Relaxed structures: Cd2Si2PAs3

In Cd2Si2PAs3, one Cd atom in 8 was replaced by Ag, Au or Hg. All runs used one cell of 32 atoms, in which the atoms and the lattice relaxed.

Ag substituting for Cd in Cd2Si2PAs3 (C2), 1 in 8, relaxed in r2SCAN:
32
Lattice="2.7434 5.8988 -5.1721 2.7413 -5.8998 -5.1742 -12.1439 -0.0022 0.0693" pbc="T T T"
Cd 3.64 -0.004 -9.568
As -4.404 -1.415 -8.797
As 1.642 1.546 -8.824
Si -0.146 0.078 -8.371
P -1.979 1.26 -7.731
P -7.975 -1.701 -7.644
Si 2.32 -2.868 -7.119
Si -3.815 0.092 -7.085
Si 2.307 3.02 -7.096
As 0.509 -1.42 -6.665
As -5.648 1.519 -6.63
Cd -1.481 -2.953 -5.863
Ag -7.605 -0.012 -5.872
Cd -1.477 2.952 -5.857
As 2.729 -4.132 -5.172
As -3.322 -1.171 -5.141
As -9.324 1.756 -5.081
As -3.345 4.709 -5.149
Cd 0.935 0.002 -4.481
Cd -5.203 -2.906 -4.415
Cd -5.187 2.912 -4.435
As -7.227 -1.379 -3.69
As -1.063 1.536 -3.663
Si -8.954 -2.87 -3.163
Si -2.858 0.073 -3.184
Si -8.924 3.026 -3.141
P 1.367 -1.696 -2.593
P -4.698 1.232 -2.549
Si -6.544 0.062 -1.936
As -2.22 -1.407 -1.447
As -8.297 1.541 -1.425
Cd -10.296 0.002 -0.648

Ag substituting for Cd in Cd2Si2PAs3 (C2), 1 in 8, relaxed in PBEsol:
32
Lattice="2.7244 5.8553 -5.1296 2.7223 -5.8561 -5.1316 -12.1371 -0.0023 0.0278" pbc="T T T"
Cd 3.601 -0.004 -9.479
As -4.425 -1.404 -8.775
As 1.616 1.541 -8.781
Si -0.175 0.08 -8.319
P -2.006 1.266 -7.688
P -7.998 -1.671 -7.615
Si 2.295 -2.846 -7.064
Si -3.842 0.095 -7.051
Si 2.284 2.999 -7.04
As 0.479 -1.407 -6.603
As -5.684 1.502 -6.58
Ag -7.62 -0.016 -5.87
Cd -1.5 -2.931 -5.841
Cd -1.494 2.931 -5.834
As 2.709 -4.126 -5.125
As -3.337 -1.184 -5.12
As -9.329 1.713 -5.084
As -3.36 4.654 -5.131
Cd -5.215 -2.882 -4.392
Cd 0.918 0.005 -4.443
Cd -5.195 2.892 -4.417
As -7.228 -1.36 -3.721
As -1.068 1.528 -3.662
Si -8.952 -2.849 -3.168
Si -2.865 0.073 -3.172
Si -8.933 3.003 -3.155
P 1.36 -1.667 -2.574
P -4.705 1.238 -2.549
Si -6.55 0.062 -1.951
As -2.228 -1.393 -1.422
As -8.305 1.534 -1.423
Cd -10.293 0.002 -0.688

Au substituting for Cd in Cd2Si2PAs3 (C2), 1 in 8, relaxed in r2SCAN:
32
Lattice="2.7406 5.8906 -5.1665 2.7372 -5.886 -5.1631 -12.1484 -0.0037 0.0587" pbc="T T T"
Cd 3.63 0 -9.549
As -4.409 -1.404 -8.79
As 1.631 1.544 -8.818
Si -0.161 0.082 -8.366
P -1.993 1.265 -7.723
P -7.966 -1.672 -7.616
Si 2.318 -2.848 -7.1
Si -3.828 0.094 -7.073
Si 2.306 3.008 -7.088
As 0.497 -1.411 -6.658
As -5.679 1.514 -6.623
Cd -1.489 -2.944 -5.857
Au -7.625 -0.017 -5.888
Cd -1.48 2.95 -5.851
As 2.722 -4.125 -5.164
As -3.355 4.699 -5.158
As -3.326 -1.167 -5.132
As -9.315 1.736 -5.078
Cd 0.93 0.003 -4.477
Cd -5.208 -2.898 -4.412
Cd -5.191 2.908 -4.435
As -7.244 -1.375 -3.716
As -1.056 1.542 -3.657
Si -8.971 -2.867 -3.17
Si -2.852 0.075 -3.178
Si -8.917 3.024 -3.139
P 1.36 -1.691 -2.588
P -4.698 1.23 -2.553
Si -6.547 0.062 -1.953
As -2.216 -1.409 -1.44
As -8.298 1.536 -1.429
Cd -10.3 0.002 -0.658

Au substituting for Cd in Cd2Si2PAs3 (C2), 1 in 8, relaxed in PBEsol:
32
Lattice="2.7225 5.8496 -5.1263 2.718 -5.8457 -5.1243 -12.1436 -0.0048 0.0169" pbc="T T T"
Cd 3.591 -0.001 -9.469
As -4.432 -1.394 -8.773
As 1.605 1.54 -8.779
Si -0.188 0.082 -8.318
P -2.019 1.267 -7.683
P -7.993 -1.648 -7.6
Si 2.293 -2.828 -7.05
Si -3.856 0.096 -7.044
Si 2.283 2.986 -7.035
As 0.468 -1.4 -6.6
As -5.709 1.503 -6.576
Au -7.637 -0.019 -5.887
Cd -1.508 -2.925 -5.84
Cd -1.498 2.929 -5.832
As 2.701 -4.12 -5.121
As -3.341 -1.18 -5.115
As -9.33 1.694 -5.083
As -3.368 4.647 -5.141
Cd -5.216 -2.879 -4.393
Cd 0.908 0.002 -4.44
Cd -5.198 2.891 -4.416
As -7.243 -1.363 -3.745
As -1.064 1.535 -3.658
Si -8.972 -2.848 -3.179
Si -2.86 0.074 -3.169
Si -8.928 3.001 -3.155
P 1.353 -1.664 -2.569
P -4.706 1.234 -2.554
Si -6.555 0.061 -1.968
As -2.225 -1.397 -1.419
As -8.307 1.53 -1.428
Cd -10.298 0.002 -0.698

Hg substituting for Cd in Cd2Si2PAs3 (C2), 1 in 8, relaxed in r2SCAN:
32
Lattice="2.7358 5.8824 -5.1632 2.7351 -5.881 -5.162 -12.2427 -0.0007 0.0006" pbc="T T T"
Cd 3.609 0.01 -9.622
As -4.511 -1.399 -8.831
As 1.613 1.537 -8.834
Si -0.18 0.078 -8.373
P 4.101 -1.692 -7.755
P -2.019 1.243 -7.742
Si 2.265 -2.859 -7.112
Si -3.859 0.079 -7.11
Si 2.265 3.014 -7.113
As 0.468 -1.404 -6.654
As -5.646 1.549 -6.643
Cd -1.527 -2.939 -5.871
Hg -7.643 -0.01 -5.89
Cd -1.526 2.943 -5.871
As -9.505 -4.113 -5.163
As -3.385 -1.172 -5.161
As 2.729 1.76 -5.159
As -3.386 4.71 -5.164
Cd -5.238 -2.943 -4.454
Cd 0.871 -0.005 -4.451
Cd -5.245 2.95 -4.439
As -7.237 -1.413 -3.673
As -1.12 1.537 -3.669
Si -9.04 -2.864 -3.212
Si -2.915 0.078 -3.211
Si -9.033 3.017 -3.21
P 1.366 -1.7 -2.578
P -4.753 1.243 -2.58
Si -6.592 0.077 -1.955
As -2.265 -1.407 -1.492
As -8.386 1.534 -1.492
Cd -10.383 0.001 -0.711

Hg substituting for Cd in Cd2Si2PAs3 (C2), 1 in 8, relaxed in PBEsol:
32
Lattice="2.7152 5.8401 -5.1255 2.7146 -5.8385 -5.1239 -12.2355 -0.0007 -0.0443" pbc="T T T"
Cd 3.571 0.008 -9.551
As -4.534 -1.384 -8.819
As 1.587 1.529 -8.8
Si -0.208 0.078 -8.329
P 4.071 -1.664 -7.699
P -2.046 1.249 -7.707
Si 2.237 -2.837 -7.064
Si -3.884 0.079 -7.085
Si 2.237 2.993 -7.065
As 0.437 -1.391 -6.597
As -5.674 1.543 -6.607
Cd -1.548 -2.919 -5.854
Hg -7.662 -0.007 -5.897
Cd -1.548 2.92 -5.854
As -9.518 -4.104 -5.17
As -3.402 -1.185 -5.146
As 2.707 1.725 -5.12
As -3.402 4.655 -5.149
Cd -5.25 -2.924 -4.439
Cd 0.852 -0.007 -4.413
Cd -5.257 2.93 -4.424
As -7.238 -1.398 -3.701
As -1.126 1.53 -3.672
Si -9.043 -2.842 -3.228
Si -2.924 0.078 -3.205
Si -9.038 2.996 -3.226
P 1.357 -1.673 -2.559
P -4.76 1.249 -2.583
Si -6.597 0.076 -1.968
As -2.277 -1.395 -1.474
As -8.393 1.526 -1.495
Cd -10.38 0 -0.754
